Relaxed structures: InAlN2

In InAlN2, every In atom was replaced by Sc, Ga or Y. Each began in the structure of InAlN2, and the atoms and the lattice relaxed within its symmetry.

YAlN2 (Cm), held on the lattice of InAlN2, relaxed in PBE:
{"group": "Cm", "cell": {"a": 12.232, "b": 3.334, "c": 5.827, "beta": 117.72}, "sites": [["Al", "2a", 0.269, 0.5, 0.1025], ["Al", "2a", 0.4817, 0, 0.1519], ["N", "2a", 0.0225, 0, 0.3301], ["N", "2a", 0.0899, 0.5, 0.9926], ["N", "2a", 0.2998, 0, 0.966], ["N", "2a", 0.3241, 0.5, 0.4621], ["Y", "2a", 0.0222, 0, 0.7168], ["Y", "2a", 0.2308, 0, 0.5181]]}
